Relaxed structures: SrSi2

In SrSi2, every Sr atom was replaced by Ca, Ba, La or Eu. Each began in the structure of SrSi2, and the atoms and the lattice relaxed within its symmetry.

SrSi2 (P4132), relaxed in PBEsol (VASP):
{"group": "P4_132", "cell": {"a": 6.496}, "sites": [["Si", "8c", 0.0772, 0.0772, 0.0772], ["Sr", "4a", 0.125, 0.625, 0.875]]}

CaSi2 (P4132), relaxed in PBEsol (VASP):
{"group": "P4_132", "cell": {"a": 6.321}, "sites": [["Ca", "4a", 0.125, 0.625, 0.875], ["Si", "8c", 0.071, 0.071, 0.071]]}

BaSi2 (P4132), relaxed in PBEsol (VASP):
{"group": "P4_132", "cell": {"a": 6.664}, "sites": [["Ba", "4a", 0.125, 0.625, 0.875], ["Si", "8c", 0.081, 0.081, 0.081]]}

LaSi2 (P4132), unstable to distortion according to a learned potential, relaxed in PBEsol (VASP):
{"group": "P4_132", "cell": {"a": 6.371}, "sites": [["La", "4a", 0.125, 0.625, 0.875], ["Si", "8c", 0.0748, 0.0748, 0.0748]]}

LaSi2 (P4132), unstable to distortion according to a learned potential, relaxed in WC (Quantum ESPRESSO):
{"group": "P4_132", "cell": {"a": 6.385}, "sites": [["La", "4a", 0.125, 0.625, 0.875], ["Si", "8c", 0.075, 0.075, 0.075]]}

EuSi2 (P4132), spin-polarized, relaxed in PBEsol (VASP):
{"group": "P4_132", "cell": {"a": 6.331}, "sites": [["Eu", "4a", 0.125, 0.625, 0.875], ["Si", "8c", 0.0722, 0.0722, 0.0722]]}

CaSi2 (P4132), held on the lattice of SrSi2, relaxed in PBEsol (VASP):
{"group": "P4_132", "cell": {"a": 6.493}, "sites": [["Ca", "4a", 0.125, 0.625, 0.875], ["Si", "8c", 0.0728, 0.0728, 0.0728]]}
